Relaxed structures: InGa2P3

Biaxial strain was applied to InGa2P3 in the (001) plane. Positive strain is tensile. Indices refer to the conventional cell of the ordered crystal (I-4m2). The atoms and the rest of the lattice relaxed, so that the only stress is the imposed one.

InGa2P3 (I-4m2), -3% biaxial strain in the (001) plane, relaxed in r2SCAN (VASP):
{"group": "I-4m2", "cell": {"a": 3.833, "c": 17.341}, "sites": [["Ga", "4e", 0, 0, 0.171], ["In", "2b", 0, 0, 0.5], ["P", "2d", 0, 0.5, 0.75], ["P", "4f", 0, 0.5, 0.0929]]}

InGa2P3 (I-4m2), -3% biaxial strain in the (001) plane, relaxed in PBEsol (Quantum ESPRESSO):
{"group": "I-4m2", "cell": {"a": 3.821, "c": 17.289}, "sites": [["Ga", "4e", 0, 0, 0.1709], ["In", "2b", 0, 0, 0.5], ["P", "2d", 0, 0.5, 0.75], ["P", "4f", 0, 0.5, 0.0927]]}

InGa2P3 (I-4m2), -1.5% biaxial strain in the (001) plane, relaxed in r2SCAN (VASP):
{"group": "I-4m2", "cell": {"a": 3.892, "c": 17.118}, "sites": [["Ga", "4e", 0, 0, 0.171], ["In", "2b", 0, 0, 0.5], ["P", "2d", 0, 0.5, 0.75], ["P", "4f", 0, 0.5, 0.0929]]}

InGa2P3 (I-4m2), -1.5% biaxial strain in the (001) plane, relaxed in PBEsol (Quantum ESPRESSO):
{"group": "I-4m2", "cell": {"a": 3.88, "c": 17.052}, "sites": [["Ga", "4e", 0, 0, 0.1709], ["In", "2b", 0, 0, 0.5], ["P", "2d", 0, 0.5, 0.75], ["P", "4f", 0, 0.5, 0.0927]]}

InGa2P3 (I-4m2), +1.5% biaxial strain in the (001) plane, relaxed in r2SCAN (VASP):
{"group": "I-4m2", "cell": {"a": 4.01, "c": 16.65}, "sites": [["Ga", "4e", 0, 0, 0.171], ["In", "2b", 0, 0, 0.5], ["P", "2d", 0, 0.5, 0.75], ["P", "4f", 0, 0.5, 0.0928]]}

InGa2P3 (I-4m2), +1.5% biaxial strain in the (001) plane, relaxed in PBEsol (Quantum ESPRESSO):
{"group": "I-4m2", "cell": {"a": 3.998, "c": 16.564}, "sites": [["Ga", "4e", 0, 0, 0.171], ["In", "2b", 0, 0, 0.5], ["P", "2d", 0, 0.5, 0.75], ["P", "4f", 0, 0.5, 0.0927]]}

InGa2P3 (I-4m2), +3% biaxial strain in the (001) plane, relaxed in r2SCAN (VASP):
{"group": "I-4m2", "cell": {"a": 4.07, "c": 16.406}, "sites": [["Ga", "4e", 0, 0, 0.1711], ["In", "2b", 0, 0, 0.5], ["P", "2d", 0, 0.5, 0.75], ["P", "4f", 0, 0.5, 0.0928]]}

InGa2P3 (I-4m2), +3% biaxial strain in the (001) plane, relaxed in PBEsol (Quantum ESPRESSO):
{"group": "I-4m2", "cell": {"a": 4.057, "c": 16.31}, "sites": [["Ga", "4e", 0, 0, 0.171], ["In", "2b", 0, 0, 0.5], ["P", "2d", 0, 0.5, 0.75], ["P", "4f", 0, 0.5, 0.0927]]}

InGa2P3 (I-4m2), +3% biaxial strain in the (001) plane, other dimensions held, relaxed in r2SCAN (VASP):
{"group": "I-4m2", "cell": {"a": 4.07, "c": 16.89}, "sites": [["Ga", "4e", 0, 0, 0.1709], ["In", "2b", 0, 0, 0.5], ["P", "2d", 0, 0.5, 0.75], ["P", "4f", 0, 0.5, 0.0926]]}

InGa2P3 (I-4m2), +3% biaxial strain in the (001) plane, other dimensions held, relaxed in PBEsol (Quantum ESPRESSO):
{"group": "I-4m2", "cell": {"a": 4.057, "c": 16.811}, "sites": [["Ga", "4e", 0, 0, 0.1708], ["In", "2b", 0, 0, 0.5], ["P", "2d", 0, 0.5, 0.75], ["P", "4f", 0, 0.5, 0.0924]]}
